Relaxed structures: CaZrCo2

In CaZrCo2, every Ca atom was replaced by Sr, Ba or La. Each began in the structure of CaZrCo2, and the atoms and the lattice relaxed within its symmetry.

CaZrCo2 (P4/mmm), spin-polarized, relaxed in LDA (GPAW):
{"group": "P4/mmm", "cell": {"a": 3.131, "c": 6.612}, "sites": [["Ca", "1a", 0, 0, 0], ["Co", "2h", 0.5, 0.5, 0.2932], ["Zr", "1b", 0, 0, 0.5]]}

CaZrCo2 (P4/mmm), spin-polarized, relaxed in HSE12s (our DFT code) (doubtful):
{"group": "P4/mmm", "cell": {"a": 3.382, "c": 7.119}, "sites": [["Ca", "1a", 0, 0, 0], ["Co", "2h", 0.5, 0.5, 0.2935], ["Zr", "1b", 0, 0, 0.5]]}

SrZrCo2 (P4/mmm), spin-polarized, relaxed in PBEsol (our DFT code):
{"group": "P4/mmm", "cell": {"a": 3.213, "c": 7.013}, "sites": [["Co", "2h", 0.5, 0.5, 0.3074], ["Sr", "1a", 0, 0, 0], ["Zr", "1b", 0, 0, 0.5]]}

SrZrCo2 (P4/mmm), spin-polarized, relaxed in HSE06 (our DFT code) (doubtful):
{"group": "P4/mmm", "cell": {"a": 3.404, "c": 7.349}, "sites": [["Co", "2h", 0.5, 0.5, 0.3076], ["Sr", "1a", 0, 0, 0], ["Zr", "1b", 0, 0, 0.5]]}

SrZrCo2 (P4/mmm), spin-polarized, relaxed in HSE12s (our DFT code) (doubtful):
{"group": "P4/mmm", "cell": {"a": 3.436, "c": 7.422}, "sites": [["Co", "2h", 0.5, 0.5, 0.3063], ["Sr", "1a", 0, 0, 0], ["Zr", "1b", 0, 0, 0.5]]}

BaZrCo2 (P4/mmm), spin-polarized, relaxed in PBEsol (our DFT code):
{"group": "P4/mmm", "cell": {"a": 3.225, "c": 7.279}, "sites": [["Ba", "1a", 0, 0, 0], ["Co", "2h", 0.5, 0.5, 0.3156], ["Zr", "1b", 0, 0, 0.5]]}

BaZrCo2 (P4/mmm), spin-polarized, relaxed in HSE06 (our DFT code):
{"group": "P4/mmm", "cell": {"a": 3.421, "c": 7.606}, "sites": [["Ba", "1a", 0, 0, 0], ["Co", "2h", 0.5, 0.5, 0.3167], ["Zr", "1b", 0, 0, 0.5]]}

BaZrCo2 (P4/mmm), spin-polarized, relaxed in HSE12s (our DFT code) (doubtful):
{"group": "P4/mmm", "cell": {"a": 3.464, "c": 7.675}, "sites": [["Ba", "1a", 0, 0, 0], ["Co", "2h", 0.5, 0.5, 0.3164], ["Zr", "1b", 0, 0, 0.5]]}

LaZrCo2 (P4/mmm), relaxed in PBEsol (our DFT code):
{"group": "P4/mmm", "cell": {"a": 3.187, "c": 6.911}, "sites": [["Co", "2h", 0.5, 0.5, 0.2982], ["La", "1a", 0, 0, 0], ["Zr", "1b", 0, 0, 0.5]]}

LaZrCo2 (P4/mmm), relaxed in LDA (GPAW):
{"group": "P4/mmm", "cell": {"a": 3.15, "c": 6.86}, "sites": [["Co", "2h", 0.5, 0.5, 0.2994], ["La", "1a", 0, 0, 0], ["Zr", "1b", 0, 0, 0.5]]}

LaZrCo2 (P4/mmm), relaxed in HSE06 (our DFT code):
{"group": "P4/mmm", "cell": {"a": 3.196, "c": 7.099}, "sites": [["Co", "2h", 0.5, 0.5, 0.3], ["La", "1a", 0, 0, 0], ["Zr", "1b", 0, 0, 0.5]]}

LaZrCo2 (P4/mmm), relaxed in HSE12s (our DFT code):
{"group": "P4/mmm", "cell": {"a": 3.232, "c": 7.116}, "sites": [["Co", "2h", 0.5, 0.5, 0.2974], ["La", "1a", 0, 0, 0], ["Zr", "1b", 0, 0, 0.5]]}

SrZrCo2 (P4/mmm), held on the lattice of CaZrCo2, spin-polarized, relaxed in r2SCAN (our DFT code):
{"group": "P4/mmm", "cell": {"a": 3.255, "c": 6.812}, "sites": [["Co", "2h", 0.5, 0.5, 0.3019], ["Sr", "1a", 0, 0, 0], ["Zr", "1b", 0, 0, 0.5]]}

SrZrCo2 (P4/mmm), held on the lattice of CaZrCo2, spin-polarized, relaxed in PBEsol (our DFT code):
{"group": "P4/mmm", "cell": {"a": 3.172, "c": 6.69}, "sites": [["Co", "2h", 0.5, 0.5, 0.3004], ["Sr", "1a", 0, 0, 0], ["Zr", "1b", 0, 0, 0.5]]}

SrZrCo2 (P4/mmm), held on the lattice of CaZrCo2, spin-polarized, relaxed in HSE06 (our DFT code):
{"group": "P4/mmm", "cell": {"a": 3.343, "c": 7.056}, "sites": [["Co", "2h", 0.5, 0.5, 0.3023], ["Sr", "1a", 0, 0, 0], ["Zr", "1b", 0, 0, 0.5]]}

SrZrCo2 (P4/mmm), held on the lattice of CaZrCo2, spin-polarized, relaxed in HSE12s (our DFT code) (doubtful):
{"group": "P4/mmm", "cell": {"a": 3.381, "c": 7.12}, "sites": [["Co", "2h", 0.5, 0.5, 0.3011], ["Sr", "1a", 0, 0, 0], ["Zr", "1b", 0, 0, 0.5]]}
